Relaxed structures from a DFT study of interstitial B in Y2O3 (Ia-3)

They can include metastable forms and reference structures, such as a clean host or a free molecule. Learned potentials proposed many of the starting structures, and made any amorphous part.

A periodic cell (BO48Y32, charge -1), relaxed in HSE06:
81
Lattice="0 0 -10.6087 0 10.6087 0 10.6087 0 0" pbc="T T T"
Y 7.961 2.291 -10.579
Y 2.694 3.041 -10.556
Y 0.006 10.606 -10.562
Y 0.006 5.353 -10.539
O 3.834 1.398 -9.555
O 6.815 3.93 -9.562
O 1.477 6.748 -9.591
O 9.138 9.215 -9.581
O 6.362 6.804 -9.26
O 4.271 9.126 -9.255
O 9.578 1.494 -9.21
O 1.044 3.832 -9.237
O 3.987 4.29 -9.157
O 6.667 1.037 -9.139
O 9.228 6.389 -9.096
O 1.397 9.566 -9.103
Y 5.312 2.661 -8.29
Y 0.016 7.963 -8.271
Y 7.635 5.31 -7.952
Y 2.404 5.398 -8.037
Y 8.261 10.572 -7.994
Y 3.019 0.023 -7.939
Y 5.328 7.976 -7.629
Y 0.048 2.672 -7.512
O 1.396 0.994 -6.788
O 9.247 4.287 -6.791
O 3.982 6.4 -6.806
O 6.671 9.556 -6.778
O 4.29 1.499 -6.69
O 6.374 3.822 -6.695
O 1.105 6.803 -6.686
O 9.535 9.086 -6.687
O 1.767 4.018 -6.606
O 8.967 1.291 -6.453
O 6.817 6.691 -6.371
O 3.825 9.24 -6.361
Y 10.527 0.04 -5.361
Y 7.984 2.941 -5.36
Y 5.269 0.02 -5.301
Y 2.532 2.462 -5.287
Y 0.218 5.138 -5.297
Y 5.34 5.315 -5.315
Y 2.667 7.638 -5.308
Y 7.963 8.267 -5.295
B 0.241 2.823 -4.445
O 6.769 1.369 -4.266
O 3.921 3.943 -4.293
O 9.161 6.579 -4.257
O 1.475 9.285 -4.288
O 4.273 6.79 -3.932
O 6.342 9.117 -3.921
O 3.823 1.089 -3.812
O 0.649 1.458 -3.796
O 9.557 3.442 -3.834
O 6.749 4.253 -3.833
O 1.418 6.422 -3.814
O 9.201 9.524 -3.824
Y 5.31 2.658 -3.033
Y -0.001 7.947 -3.028
Y 7.628 0.014 -2.651
Y 2.954 5.236 -2.714
Y 2.26 0.002 -2.649
Y 8.321 5.285 -2.644
Y 5.293 7.951 -2.319
Y 0.08 2.723 -2.029
O 6.718 6.346 -1.535
O 3.901 9.584 -1.531
O 9.219 1.016 -1.408
O 6.35 1.497 -1.391
O 4.276 3.808 -1.404
O 9.566 6.803 -1.385
O 1.034 9.128 -1.39
O 1.424 4.355 -1.333
O 1.548 1.384 -0.983
O 9.115 3.96 -0.977
O 3.829 6.688 -1.048
O 6.784 9.234 -1.048
Y 5.288 0.021 -0.027
Y 5.336 5.303 -0.044
Y 7.97 7.621 -0.015
Y 2.655 8.319 -0.025

A periodic cell (BO48Y32, charge +2, net moment 1 μB), relaxed in HSE06:
81
Lattice="0 0 -10.6087 0 10.6087 0 10.6087 0 0" pbc="T T T"
Y 5.323 0.007 -10.606
Y 7.904 2.288 -10.566
Y 2.702 3.026 -10.601
Y 0.012 5.351 -10.565
Y 7.956 7.641 -10.598
Y 0.012 10.562 -10.566
O 3.822 1.395 -9.585
O 6.792 3.929 -9.579
O 1.508 6.712 -9.604
O 9.131 9.231 -9.543
O 6.361 6.801 -9.259
O 9.581 1.494 -9.215
O 3.964 4.325 -9.241
O 4.281 9.122 -9.249
O 6.69 1.043 -9.107
O 1.081 3.864 -9.138
O 9.243 6.367 -9.104
O 1.399 9.555 -9.109
Y 5.261 2.692 -8.311
Y 0.023 7.956 -8.328
Y 2.483 5.388 -8.079
Y 7.604 5.313 -7.987
Y 3.036 10.598 -7.977
Y 8.29 10.598 -7.959
Y 10.6 2.622 -7.641
Y 5.342 7.974 -7.634
O 1.437 1.065 -6.777
O 9.221 4.272 -6.796
O 3.964 6.406 -6.816
O 6.718 9.554 -6.778
O 4.394 1.384 -6.727
O 6.353 3.811 -6.709
O 1.104 6.73 -6.732
O 9.596 9.068 -6.673
O 6.822 6.681 -6.362
O 3.826 9.218 -6.36
O 9.154 1.367 -6.34
O 0.951 3.554 -5.576
Y 2.896 2.341 -5.459
Y 7.861 2.947 -5.393
Y 10.502 5.544 -5.4
Y 0 10.52 -5.383
Y 5.297 5.304 -5.345
Y 2.693 7.627 -5.306
Y 7.928 8.302 -5.293
Y 5.317 10.556 -5.3
B 0.277 2.928 -4.567
O 6.782 1.363 -4.271
O 3.859 3.933 -4.251
O 9.077 6.664 -4.213
O 1.519 9.305 -4.246
O 0.794 1.776 -3.999
O 9.783 3.555 -3.994
O 3.874 1.075 -3.858
O 1.339 6.385 -3.854
O 4.253 6.791 -3.941
O 6.37 9.107 -3.913
O 6.787 4.23 -3.84
O 9.257 9.568 -3.824
Y 5.325 2.656 -2.997
Y 0.012 7.985 -2.958
Y 2.98 5.305 -2.67
Y 7.622 0 -2.648
Y 8.261 5.355 -2.588
Y 2.375 10.582 -2.608
Y 5.308 7.96 -2.322
Y 10.575 2.628 -1.984
O 6.709 6.371 -1.524
O 3.935 9.582 -1.516
O 9.217 1.007 -1.408
O 6.352 1.492 -1.385
O 4.262 3.821 -1.418
O 1.371 4.269 -1.432
O 9.571 6.811 -1.36
O 1.072 9.13 -1.374
O 1.506 1.37 -1.052
O 3.826 6.692 -1.079
O 9.094 3.94 -1.034
O 6.798 9.234 -1.05
Y 5.336 5.312 -0.056
Y 2.689 8.303 -0.011

A periodic cell (BO48Y32, charge +3), relaxed in DD-RSH-CAM:
81
Lattice="0 0 -10.6087 0 10.6087 0 10.6087 0 0" pbc="T T T"
Y 7.917 2.283 -10.598
Y 2.704 3.017 -10.588
Y 10.597 5.348 -10.576
Y 7.946 7.638 -10.589
Y 0.006 10.568 -10.578
O 3.841 1.393 -9.575
O 6.796 3.919 -9.583
O 1.509 6.721 -9.608
O 9.133 9.23 -9.545
O 9.571 1.492 -9.226
O 3.954 4.282 -9.16
O 6.352 6.789 -9.246
O 4.272 9.12 -9.239
O 6.706 1.04 -9.131
O 1.121 3.88 -9.059
O 9.238 6.371 -9.11
O 1.395 9.557 -9.12
Y 5.331 2.652 -8.344
Y 0.002 7.976 -8.334
Y 2.413 5.467 -8.13
Y 7.598 5.315 -7.985
Y 3.027 10.597 -7.983
Y 8.291 10.592 -7.969
Y 10.558 2.607 -7.642
Y 5.33 7.963 -7.623
O 1.432 1.081 -6.786
O 9.207 4.266 -6.791
O 3.941 6.357 -6.787
O 6.71 9.554 -6.782
O 4.341 1.456 -6.719
O 6.337 3.816 -6.705
O 1.098 6.731 -6.744
O 9.589 9.082 -6.684
O 9.145 1.367 -6.351
O 6.812 6.69 -6.361
O 3.833 9.22 -6.361
O 1.018 3.578 -5.63
Y 7.865 2.956 -5.392
Y 10.488 5.555 -5.401
Y 10.597 10.518 -5.387
Y 2.876 2.23 -5.348
Y 5.34 5.333 -5.307
Y 2.692 7.621 -5.296
Y 7.93 8.31 -5.294
Y 5.337 10.555 -5.311
B 0.34 2.97 -4.623
O 6.77 1.371 -4.273
O 3.861 3.916 -4.318
O 9.073 6.67 -4.205
O 1.504 9.309 -4.241
O 0.841 1.828 -4.051
O 9.858 3.577 -4.056
O 1.34 6.391 -3.863
O 4.25 6.78 -3.923
O 6.362 9.115 -3.918
O 3.873 1.051 -3.833
O 6.799 4.225 -3.836
O 9.25 9.567 -3.839
Y 5.339 2.659 -2.996
Y 0.007 7.986 -2.962
Y 2.982 5.307 -2.666
Y 7.617 10.603 -2.652
Y 8.257 5.365 -2.574
Y 2.367 10.554 -2.583
Y 5.309 7.955 -2.309
Y 10.59 2.634 -2.023
O 6.702 6.363 -1.5
O 3.931 9.566 -1.5
O 9.224 1.023 -1.429
O 6.354 1.481 -1.396
O 4.25 3.828 -1.417
O 1.378 4.263 -1.399
O 9.563 6.801 -1.355
O 1.073 9.131 -1.375
O 1.5 1.375 -1.062
O 9.117 3.938 -1.054
O 3.823 6.682 -1.069
O 6.792 9.226 -1.058
Y 5.323 5.308 -0.032
Y 2.69 8.317 -0.015
Y 5.327 10.602 0

A periodic cell (BO48Y32, charge +1), relaxed in DD-RSH-CAM:
81
Lattice="0 0 -10.6087 0 10.6087 0 10.6087 0 0" pbc="T T T"
Y 5.3 0.006 -10.607
Y 7.907 2.277 -10.551
Y 2.695 3.022 -10.601
Y 0.013 5.35 -10.585
Y 7.962 7.621 -10.605
Y 10.601 10.548 -10.541
O 3.825 1.392 -9.557
O 1.463 6.738 -9.611
O 6.797 3.922 -9.545
O 9.12 9.213 -9.533
O 1.042 3.824 -9.304
O 9.575 1.487 -9.199
O 3.968 4.275 -9.187
O 6.372 6.792 -9.239
O 4.261 9.136 -9.231
O 6.675 1.043 -9.109
O 9.234 6.359 -9.112
O 1.389 9.556 -9.089
Y 5.292 2.665 -8.311
Y 0.005 7.947 -8.295
Y 2.42 5.399 -8.068
Y 7.627 5.313 -7.955
Y 3.009 0.012 -7.945
Y 8.293 10.606 -7.945
Y 0.06 2.683 -7.598
Y 5.339 7.983 -7.618
O 9.26 4.254 -6.75
O 3.978 6.406 -6.797
O 6.695 9.568 -6.753
O 1.392 1.053 -6.735
O 4.27 1.504 -6.693
O 6.351 3.823 -6.698
O 1.75 4.015 -6.65
O 1.108 6.824 -6.705
O 9.552 9.1 -6.677
O 9.104 1.354 -6.358
O 6.814 6.69 -6.361
O 3.83 9.245 -6.359
Y 2.67 2.444 -5.397
Y 7.885 2.946 -5.374
Y 0.165 5.288 -5.41
Y 10.567 10.533 -5.365
Y 5.274 0.003 -5.293
Y 5.326 5.334 -5.31
Y 2.694 7.635 -5.309
Y 7.951 8.275 -5.288
B 0.198 2.849 -4.456
O 6.748 1.375 -4.264
O 3.862 3.96 -4.27
O 9.175 6.581 -4.264
O 1.491 9.29 -4.248
O 0.677 1.674 -3.883
O 9.675 3.403 -3.869
O 1.421 6.372 -3.85
O 4.28 6.803 -3.922
O 6.351 9.126 -3.911
O 3.816 1.106 -3.831
O 6.765 4.239 -3.845
O 9.223 9.522 -3.821
Y 5.296 2.658 -3.016
Y 0.013 7.932 -3.012
Y 3.006 5.312 -2.657
Y 8.292 5.328 -2.626
Y 2.325 10.581 -2.611
Y 7.605 10.605 -2.647
Y 5.309 7.963 -2.303
Y 10.565 2.611 -1.907
O 1.39 4.273 -1.457
O 6.718 6.356 -1.521
O 3.912 9.58 -1.507
O 9.187 0.987 -1.365
O 6.338 1.482 -1.387
O 4.275 3.836 -1.409
O 9.552 6.8 -1.393
O 1.054 9.113 -1.378
O 1.505 1.345 -1.011
O 9.081 3.942 -1.008
O 3.842 6.698 -1.043
O 6.782 9.228 -1.043
Y 5.343 5.303 -0.026
Y 2.663 8.316 -0.003

A periodic cell (BO48Y32, net moment 1 μB), relaxed in DD-RSH-CAM:
81
Lattice="0 0 -10.6087 0 10.6087 0 10.6087 0 0" pbc="T T T"
Y 2.607 2.971 -10.576
Y 5.259 5.325 -10.606
Y 10.55 0.186 -10.513
O 3.904 1.394 -9.611
O 6.724 3.963 -9.58
O 9.132 9.244 -9.566
O 1.45 6.755 -9.542
O 9.268 1.747 -9.32
O 1.009 3.897 -9.255
O 6.343 6.792 -9.226
O 4.284 9.093 -9.246
O 6.633 1.035 -9.133
O 3.885 4.262 -9.127
O 9.199 6.353 -9.127
O 1.415 9.612 -8.719
Y 5.319 2.677 -8.333
Y 10.532 7.92 -8.245
B 0.839 0.235 -8.145
Y 8.342 0.039 -7.975
Y 2.269 5.292 -7.96
Y 7.594 5.294 -7.962
Y 3.309 10.607 -7.964
Y 10.552 2.601 -7.759
Y 5.334 7.926 -7.585
O 1.433 0.635 -6.849
O 9.201 4.269 -6.8
O 3.903 6.336 -6.786
O 6.695 9.563 -6.784
O 4.28 1.504 -6.67
O 6.343 3.82 -6.698
O 1.028 6.741 -6.672
O 9.496 9.032 -6.619
O 1.467 3.807 -6.402
O 9.141 1.385 -6.328
O 6.77 6.664 -6.341
O 3.904 9.193 -6.311
Y 2.659 2.281 -5.29
Y 7.958 3.001 -5.32
Y 5.279 5.283 -5.313
Y 10.598 5.259 -5.314
Y 2.642 7.601 -5.302
Y 7.933 8.269 -5.284
Y 10.537 10.542 -5.267
Y 5.346 10.592 -5.27
O 6.795 1.38 -4.254
O 3.775 3.891 -4.274
O 9.133 6.671 -4.251
O 1.463 9.198 -4.209
O 1.027 1.468 -3.979
O 9.536 3.821 -3.937
O 4.246 6.767 -3.919
O 6.345 9.121 -3.904
O 3.905 1.035 -3.819
O 6.657 4.253 -3.828
O 1.374 6.334 -3.817
O 9.216 9.53 -3.785
Y 5.279 2.647 -3.012
Y 10.607 7.943 -2.962
Y 8.276 5.32 -2.67
Y 7.616 0.001 -2.645
Y 2.979 5.289 -2.648
Y 2.27 10.603 -2.629
Y 10.588 2.673 -2.332
Y 5.287 7.955 -2.31
O 9.204 1.1 -1.5
O 1.362 4.266 -1.486
O 6.652 6.359 -1.486
O 3.903 9.55 -1.489
O 6.3 1.456 -1.433
O 4.241 3.825 -1.387
O 9.528 6.803 -1.384
O 1.04 9.157 -1.272
O 1.457 1.414 -1.1
O 9.102 3.97 -1.093
O 6.791 9.223 -1.065
O 3.769 6.706 -1.042
Y 7.848 2.399 -0.088
Y 5.336 0.001 -0.037
Y 10.589 5.329 -0.019
Y 7.946 7.623 -0.001
Y 2.658 8.294 -0.005

A periodic cell (BO48Y32, charge -1), relaxed in DD-RSH-CAM:
81
Lattice="0 0 -10.6087 0 10.6087 0 10.6087 0 0" pbc="T T T"
Y 7.962 2.287 -10.578
Y 2.69 3.041 -10.562
Y 10.607 10.602 -10.564
Y 0.01 5.347 -10.544
O 3.839 1.401 -9.553
O 6.807 3.926 -9.563
O 1.471 6.748 -9.587
O 9.142 9.209 -9.574
O 6.367 6.796 -9.252
O 9.573 1.481 -9.212
O 1.052 3.842 -9.237
O 3.981 4.282 -9.163
O 4.268 9.135 -9.248
O 6.673 1.038 -9.148
O 9.23 6.388 -9.103
O 1.397 9.565 -9.113
Y 5.318 2.659 -8.297
Y 0.017 7.963 -8.273
Y 7.634 5.307 -7.952
Y 2.401 5.395 -8.034
Y 8.266 10.577 -7.99
Y 3.019 0.023 -7.938
Y 5.325 7.974 -7.623
Y 0.043 2.672 -7.522
O 1.399 1.004 -6.785
O 9.245 4.281 -6.786
O 3.981 6.4 -6.797
O 6.674 9.551 -6.775
O 4.297 1.489 -6.704
O 6.375 3.829 -6.7
O 1.113 6.8 -6.69
O 9.535 9.095 -6.688
O 1.755 4.018 -6.606
O 8.976 1.293 -6.453
O 6.814 6.694 -6.375
O 3.833 9.24 -6.363
Y 10.534 0.041 -5.358
Y 7.982 2.942 -5.361
Y 5.271 0.022 -5.305
Y 2.548 2.463 -5.296
Y 0.211 5.154 -5.303
Y 5.346 5.318 -5.309
Y 2.669 7.641 -5.309
Y 7.96 8.274 -5.296
B 0.244 2.826 -4.45
O 6.761 1.371 -4.26
O 3.931 3.945 -4.291
O 1.47 9.283 -4.276
O 9.162 6.585 -4.242
O 4.271 6.787 -3.93
O 6.34 9.123 -3.919
O 3.821 1.092 -3.819
O 0.647 1.46 -3.797
O 9.56 3.443 -3.837
O 6.758 4.249 -3.835
O 1.424 6.428 -3.823
O 9.196 9.522 -3.832
Y 5.309 2.659 -3.033
Y 10.607 7.947 -3.031
Y 2.958 5.24 -2.711
Y 2.262 0.004 -2.647
Y 7.618 0.006 -2.648
Y 8.318 5.292 -2.638
Y 5.293 7.949 -2.316
Y 0.07 2.716 -2.029
O 6.718 6.346 -1.522
O 3.896 9.58 -1.521
O 9.209 1.014 -1.4
O 6.351 1.488 -1.393
O 4.274 3.817 -1.406
O 9.564 6.797 -1.385
O 1.04 9.135 -1.392
O 1.424 4.345 -1.334
O 1.533 1.386 -0.99
O 9.121 3.956 -0.986
O 3.837 6.695 -1.047
O 6.775 9.226 -1.046
Y 5.288 0.019 -0.024
Y 5.332 5.306 -0.038
Y 7.97 7.615 -0.012
Y 2.655 8.322 -0.019

A periodic cell (BO48Y32, charge +2, net moment 1 μB), relaxed in DD-RSH-CAM:
81
Lattice="0 0 -10.6087 0 10.6087 0 10.6087 0 0" pbc="T T T"
Y 5.321 0.012 -10.605
Y 7.905 2.284 -10.565
Y 2.698 3.03 -10.604
Y 0.01 5.348 -10.564
Y 7.961 7.642 -10.6
Y 0.011 10.562 -10.566
O 3.828 1.405 -9.577
O 6.786 3.925 -9.574
O 1.507 6.715 -9.604
O 9.136 9.23 -9.535
O 6.372 6.801 -9.257
O 9.58 1.489 -9.208
O 3.962 4.326 -9.25
O 4.276 9.133 -9.248
O 6.696 1.041 -9.116
O 1.084 3.871 -9.132
O 9.241 6.376 -9.113
O 1.4 9.551 -9.116
Y 5.268 2.688 -8.311
Y 0.024 7.957 -8.327
Y 2.479 5.396 -8.093
Y 7.606 5.312 -7.985
Y 3.035 10.598 -7.973
Y 8.297 10.605 -7.955
Y 10.596 2.621 -7.637
Y 5.339 7.974 -7.633
O 1.437 1.065 -6.781
O 9.219 4.274 -6.794
O 3.957 6.419 -6.82
O 6.722 9.549 -6.775
O 4.384 1.387 -6.722
O 6.357 3.814 -6.709
O 1.101 6.722 -6.733
O 9.592 9.079 -6.68
O 6.809 6.684 -6.369
O 3.837 9.22 -6.359
O 9.157 1.375 -6.343
O 0.935 3.526 -5.564
Y 2.887 2.326 -5.443
Y 7.866 2.961 -5.388
Y 10.516 5.532 -5.392
Y 10.607 10.521 -5.385
Y 5.289 5.303 -5.348
Y 2.691 7.628 -5.312
Y 7.93 8.3 -5.293
Y 5.326 10.561 -5.301
B 0.271 2.917 -4.567
O 6.781 1.369 -4.266
O 3.865 3.927 -4.242
O 9.088 6.657 -4.217
O 1.509 9.303 -4.24
O 0.777 1.779 -4
O 9.796 3.54 -3.997
O 3.871 1.073 -3.86
O 1.349 6.393 -3.858
O 4.245 6.788 -3.942
O 6.372 9.108 -3.911
O 6.788 4.227 -3.842
O 9.252 9.557 -3.834
Y 5.325 2.658 -3.005
Y 0.013 7.983 -2.965
Y 2.99 5.309 -2.666
Y 8.264 5.354 -2.589
Y 2.366 10.582 -2.609
Y 7.62 10.602 -2.648
Y 5.31 7.959 -2.319
Y 10.573 2.628 -1.987
O 6.717 6.375 -1.521
O 3.927 9.58 -1.513
O 9.212 1.01 -1.401
O 6.357 1.486 -1.389
O 4.264 3.83 -1.419
O 1.377 4.266 -1.422
O 9.565 6.804 -1.366
O 1.077 9.133 -1.378
O 1.5 1.369 -1.054
O 3.836 6.698 -1.08
O 6.788 9.233 -1.051
O 9.096 3.94 -1.037
Y 5.34 5.315 -0.052
Y 2.687 8.309 -0.011

A periodic cell (BO48Y32, charge +2, net moment 1 μB), relaxed in HSE06:
81
Lattice="0 0 -10.6087 0 10.6087 0 10.6087 0 0" pbc="T T T"
Y 7.909 2.28 -10.602
Y 2.704 3.018 -10.565
Y 5.287 5.296 -10.606
Y 10.597 5.35 -10.566
Y 2.65 8.271 -10.599
Y 10.598 10.563 -10.563
O 3.818 1.377 -9.578
O 6.787 3.908 -9.583
O 9.097 9.203 -9.603
O 1.477 6.682 -9.539
O 4.246 9.11 -9.26
O 6.644 0.978 -9.244
O 1.027 3.809 -9.213
O 6.329 6.79 -9.25
O 9.527 1.441 -9.138
O 3.918 4.263 -9.107
O 9.211 6.36 -9.109
O 1.367 9.544 -9.104
Y 5.346 2.614 -8.311
Y 10.585 7.959 -8.326
Y 8.129 10.53 -8.077
Y 2.316 5.311 -7.957
Y 7.574 5.316 -7.975
Y 3.005 10.601 -7.986
Y 0.008 2.68 -7.64
Y 5.266 7.94 -7.634
O 1.389 1.032 -6.8
O 9.172 4.239 -6.781
O 3.89 6.36 -6.778
O 6.646 9.504 -6.819
O 4.256 1.494 -6.708
O 6.215 3.921 -6.726
O 1.011 6.843 -6.675
O 9.505 9.186 -6.734
O 6.78 6.695 -6.359
O 3.79 9.232 -6.363
O 1.454 3.936 -6.34
O 9.659 1.753 -5.574
Y 7.716 2.969 -5.455
Y 2.744 2.351 -5.389
Y 10.604 5.392 -5.382
Y 0.109 10.37 -5.401
Y 5.316 0.001 -5.345
Y 5.288 5.356 -5.297
Y 2.677 7.612 -5.294
Y 7.919 8.288 -5.309
B 10.331 2.376 -4.567
O 3.823 3.94 -4.269
O 6.751 1.372 -4.248
O 9.089 6.611 -4.245
O 1.534 9.25 -4.212
O 0.823 1.751 -3.995
O 9.817 3.526 -4
O 6.733 4.23 -3.858
O 4.237 6.809 -3.913
O 6.358 9.12 -3.941
O 9.271 9.528 -3.855
O 3.825 1.074 -3.841
O 1.352 6.345 -3.827
Y 5.284 2.647 -3
Y 10.597 7.928 -2.96
Y 7.628 10.605 -2.67
Y 2.986 5.307 -2.648
Y 8.24 5.326 -2.613
Y 2.344 10.566 -2.589
Y 5.3 7.954 -2.322
Y 0.035 2.676 -1.986
O 6.676 6.329 -1.518
O 3.896 9.54 -1.526
O 9.236 1.034 -1.43
O 6.347 1.482 -1.418
O 4.256 3.812 -1.385
O 1.394 4.298 -1.407
O 9.536 6.782 -1.375
O 1.038 9.104 -1.361
O 9.104 3.935 -1.05
O 6.781 9.22 -1.079
O 1.515 1.365 -1.029
O 3.812 6.678 -1.048
Y 5.269 10.601 -0.058
Y 7.922 7.608 -0.013

A periodic cell (BO48Y32, atomic moments summing to 0.6 μB), relaxed in r2SCAN:
81
Lattice="0 0 -10.6087 0 10.6087 0 10.6087 0 0" pbc="T T T"
Y 7.926 2.284 -10.578
Y 2.682 3.026 -10.592
Y 10.602 5.347 -10.575
Y 10.597 10.575 -10.567
O 3.81 1.388 -9.574
O 6.799 3.925 -9.574
O 1.458 6.741 -9.624
O 9.112 9.213 -9.576
O 1.029 3.818 -9.28
O 6.351 6.8 -9.269
O 4.258 9.122 -9.264
O 9.57 1.495 -9.218
O 3.972 4.282 -9.181
O 6.654 1.032 -9.132
O 9.219 6.369 -9.112
O 1.379 9.562 -9.104
Y 5.288 2.659 -8.308
Y -0.001 7.949 -8.293
Y 2.407 5.406 -8.075
Y 3.001 0.015 -7.955
Y 7.624 5.305 -7.969
Y 8.261 10.584 -7.983
Y 0.042 2.671 -7.571
Y 5.322 7.978 -7.645
O 1.382 1.015 -6.778
O 9.245 4.269 -6.788
O 3.974 6.395 -6.821
O 6.668 9.563 -6.783
O 4.264 1.508 -6.697
O 6.344 3.815 -6.709
O 1.091 6.809 -6.706
O 9.53 9.076 -6.694
O 1.759 4.017 -6.641
O 9.03 1.31 -6.407
O 6.812 6.685 -6.383
O 3.811 9.241 -6.371
Y 7.917 2.937 -5.381
Y 0.185 5.195 -5.354
Y 10.547 10.562 -5.377
Y 5.258 0.009 -5.311
Y 2.587 2.449 -5.342
Y 5.325 5.325 -5.327
Y 2.67 7.634 -5.326
Y 7.944 8.258 -5.3
B 0.236 2.839 -4.464
O 6.755 1.363 -4.282
O 3.882 3.952 -4.297
O 9.154 6.573 -4.286
O 1.482 9.28 -4.289
O 0.64 1.541 -3.871
O 9.608 3.417 -3.889
O 6.743 4.242 -3.852
O 4.269 6.8 -3.943
O 6.332 9.113 -3.933
O 3.817 1.093 -3.828
O 1.409 6.393 -3.836
O 9.207 9.519 -3.83
Y 5.296 2.654 -3.034
Y 10.604 7.932 -3.029
Y 7.615 0.002 -2.667
Y 2.968 5.272 -2.694
Y 8.3 5.296 -2.662
Y 2.274 10.605 -2.655
Y 5.291 7.954 -2.326
Y 0.005 2.666 -1.987
O 6.707 6.341 -1.556
O 3.893 9.587 -1.547
O 9.201 1.001 -1.411
O 6.336 1.494 -1.4
O 4.268 3.81 -1.417
O 1.392 4.32 -1.405
O 9.552 6.801 -1.401
O 1.027 9.116 -1.398
O 3.814 6.684 -1.058
O 6.778 9.234 -1.058
O 1.521 1.362 -1.008
O 9.079 3.948 -1.007
Y 5.331 5.301 -0.053
Y 5.281 0.01 -0.031
Y 7.953 7.622 -0.025
Y 2.647 8.314 -0.031
